Relaxed structures: Sc5Co4Ga

A uniaxial stress strained Sc5Co4Ga along [100]. Positive strain is tensile. Indices refer to the conventional cell of the ordered crystal (P4/mmm). The atoms and the rest of the lattice relaxed, so that the only stress is the imposed one.

Sc5Co4Ga (P4/mmm), spin-polarized, relaxed in PBEsol (VASP):
{"group": "P4/mmm", "cell": {"a": 3.108, "c": 15.814}, "sites": [["Co", "2h", 0.5, 0.5, 0.0964], ["Co", "2h", 0.5, 0.5, 0.2914], ["Ga", "1d", 0.5, 0.5, 0.5], ["Sc", "1a", 0, 0, 0], ["Sc", "2g", 0, 0, 0.1926], ["Sc", "2g", 0, 0, 0.3839]]}

Sc5Co4Ga (P4/mmm), +0.8% uniaxial strain along [100], spin-polarized, relaxed in PBEsol (VASP):
{"group": "Pmmm", "cell": {"a": 3.1, "b": 3.133, "c": 15.773}, "sites": [["Co", "2t", 0.5, 0.5, 0.0965], ["Co", "2t", 0.5, 0.5, 0.2917], ["Ga", "1h", 0.5, 0.5, 0.5], ["Sc", "1a", 0, 0, 0], ["Sc", "2q", 0, 0, 0.1928], ["Sc", "2q", 0, 0, 0.3842]]}

Sc5Co4Ga (P4/mmm), +1.6% uniaxial strain along [100], spin-polarized, relaxed in PBEsol (VASP):
{"group": "Pmmm", "cell": {"a": 3.092, "b": 3.158, "c": 15.731}, "sites": [["Co", "2t", 0.5, 0.5, 0.0966], ["Co", "2t", 0.5, 0.5, 0.2919], ["Ga", "1h", 0.5, 0.5, 0.5], ["Sc", "1a", 0, 0, 0], ["Sc", "2q", 0, 0, 0.1929], ["Sc", "2q", 0, 0, 0.3846]]}

Sc5Co4Ga (P4/mmm), +2.4% uniaxial strain along [100], spin-polarized, relaxed in PBEsol (VASP):
{"group": "Pmmm", "cell": {"a": 3.083, "b": 3.183, "c": 15.69}, "sites": [["Co", "2t", 0.5, 0.5, 0.0967], ["Co", "2t", 0.5, 0.5, 0.2921], ["Ga", "1h", 0.5, 0.5, 0.5], ["Sc", "1a", 0, 0, 0], ["Sc", "2q", 0, 0, 0.193], ["Sc", "2q", 0, 0, 0.385]]}

Sc5Co4Ga (P4/mmm), +2.4% uniaxial strain along [100], other dimensions held, spin-polarized, relaxed in PBEsol (VASP):
{"group": "Pmmm", "cell": {"a": 3.108, "b": 3.183, "c": 15.814}, "sites": [["Co", "2t", 0.5, 0.5, 0.0965], ["Co", "2t", 0.5, 0.5, 0.2918], ["Ga", "1h", 0.5, 0.5, 0.5], ["Sc", "1a", 0, 0, 0], ["Sc", "2q", 0, 0, 0.1927], ["Sc", "2q", 0, 0, 0.3842]]}
